Relaxed structures: Pt2B

Films of Pt2B with (10-10) faces were cut to different thicknesses. Each has the bulk's composition, and bare surfaces. The in-plane lattice was held at the bulk's, and all atoms relaxed.

Pt2B (P63/mmc), relaxed in PBE (VASP):
{"group": "P6_3/mmc", "cell": {"a": 2.939, "c": 10.418}, "sites": [["B", "2c", "1/3", "2/3", 0.25], ["Pt", "4f", "1/3", "2/3", 0.6161]]}

The (10-10) surface of Pt2B (P63/mmc), 5.1 Å film, relaxed in PBE (VASP):
12
Lattice="2.9394 0 0 0 10.4184 0 0 0 16.3942" pbc="T T F"
B 0 2.605 6.178
Pt 1.47 1.19 6.485
Pt 1.47 4.019 6.485
B 1.47 7.814 7.03
Pt 0 6.374 7.31
Pt 0 9.253 7.31
Pt 0 1.165 9.084
Pt 0 4.044 9.084
B 1.47 2.605 9.364
Pt 1.47 6.399 9.909
Pt 1.47 9.228 9.909
B 0 7.814 10.216
